Crystal record: Li2AlBS4 (I-4)

Li2AlBS4 was built from CuBS2 (I-42d) by replacing Cu by Ag, then replacing Ag by Li, then replacing 50% of the B by Al in an ordered pattern.

GPAW relaxed the cell in PBE, with GPAW's PBE PAW data sets, plane waves to 450 eV, Gaussian smearing of 0.02 eV. That geometry also served for the hybrid HSE03 (VASP) and r2SCAN (VASP). A copy was also relaxed with the machine-learned potential PET-OMAD-S.

Computing times, on virtual CPUs of a shared server
Method | k-points | One run
PBE (GPAW) | 7×7×7 | 3 min on 2 CPUs
r2SCAN (VASP) | 7×7×7 | not given
HSE03 (VASP) | 4×4×4 | not given
PET-OMAD-S | n/a | under 1 s on 1 CPU
One run is the wall time to compute the 8-atom cell from scratch, at fixed geometry with those k-points, plus any analysis of its bands, orbitals and charges, which differs between methods.

The formation energy's elemental references include the S8 molecule.

Band gap (eV): PBE gives 3.14, HSE03 gives 3.89, r2SCAN gives 3.52
Formation energy (eV/atom): PBE gives −1.029, PET-OMAD-S gives −1.043
Volume per atom (Å³): PBE gives 17.66, PET-OMAD-S gives 17.09
Bulk modulus (GPa): PBE gives 57, PET-OMAD-S gives 56
Harmonic-mean electron mass (m_e): PBE gives 0.459
Harmonic-mean hole mass (m_e): PBE gives 0.59
Shear modulus (GPa): PBE gives 28, PET-OMAD-S gives 24
Debye temperature from elasticity (K): PBE gives 466, PET-OMAD-S gives 432

In PBE the gap is direct; the valence edge is mainly S p.

At 0 K, PBE finds no imaginary vibration at the zone centre. Its PBE energy of mixing from LiBS2 and LiAlS2 in the I-42d structure is +22 meV/atom.

Tetragonal, I-4 (No. 82), with a = 5.506 Å, c = 9.322 Å
Al 2b (0, 0, 1/2)
B 2d (1/2, 0, 1/4)
S 8g (0.301, 0.218, 0.134)
Li 2c (0, 1/2, 1/4), 2a (0, 0, 0)

Li has 4 S at 2.40 to 2.52 Å; Al has 4 S at 2.28 Å; B has 4 S at 1.95 Å.